Computed properties of NaLiSeS (P3m1)

NaLiSeS was derived from NaLiS2 (P3m1; itself made from NaS by substitution) by replacing 50% of the S by Se in an ordered pattern.

The geometry is from PBE (Quantum ESPRESSO, 80 Ry cutoff) under symmetry constraints. Single-point runs followed with G0W0@PBEsol (VASP). Values from the machine-learned potential PET-OMat-S follow a separate relaxation.

Computing times, on virtual CPUs of a shared server
Method | k-points | One run
PBE (Quantum ESPRESSO) | 7×7×3 | 3.8 min on 2 CPUs
SCAN (GPAW) | 7×7×3 | not given
PBE0 (VASP) | 4×4×2 | not given
G0W0@PBEsol (VASP) | 3×3×1 | not given
PET-OMat-S | n/a | under 1 s on 1 CPU
One run is the wall time to compute the 8-atom cell from scratch, at fixed geometry with those k-points, plus any analysis of its bands, orbitals and charges, which differs between methods.

A machine-learned potential finds that this structure, once disturbed, distorts and gains at least 11 meV per atom. The G0W0@PBEsol gap is rough, as its k-mesh is coarse. The formation energy's elemental references include the S8 molecule.

The crystal is trigonal (P3m1). Its primitive cell in fractional coordinates:
a, b, c = 4.372, 4.372, 10.319 Å; α, β, γ = 90°, 90°, 120°
Li 0 0 0.5002
Li 0.6667 0.3333 0.7491
Na 0 0 0.992
Na 0.3333 0.6667 0.2676
Se 0.3333 0.6667 0.6243
Se 0.6667 0.3333 0.1457
S 0.6667 0.3333 0.373
S 0.3333 0.6667 0.8481

Band gap (eV): PBE gives 0.62, G0W0@PBEsol gives 1.71
Formation energy (eV/atom): PBE gives −0.834, PET-OMat-S gives −0.840
Volume per atom (Å³): PBE gives 21.35, PET-OMat-S gives 21.36
Harmonic-mean electron mass (m_e): PBE gives 0.343

In PBE the gap is nearly direct; the valence edge is mainly Se p and S p; the conduction edge is mainly Se p and S p. The hybrid PBE0 in the program VASP disagrees on the band gap, giving 2.36 eV. Local-orbital PBE+D3 in the program CP2K has no result, as it failed a test of convergence.

At 0 K, PET-OMat-S finds it unstable, with imaginary vibration at the zone centre (down to 43i cm⁻¹).